Relaxed structures: Ni

In pure Ni, every Ni atom was replaced by Fe, Co, Pt or Au. Each began in the structure of Ni, and the atoms and the lattice relaxed within its symmetry.

Au (Fm-3m), relaxed in WC (Quantum ESPRESSO):
{"group": "Fm-3m", "cell": {"a": 4.091}, "sites": [["Au", "4a", 0, 0, 0]]}
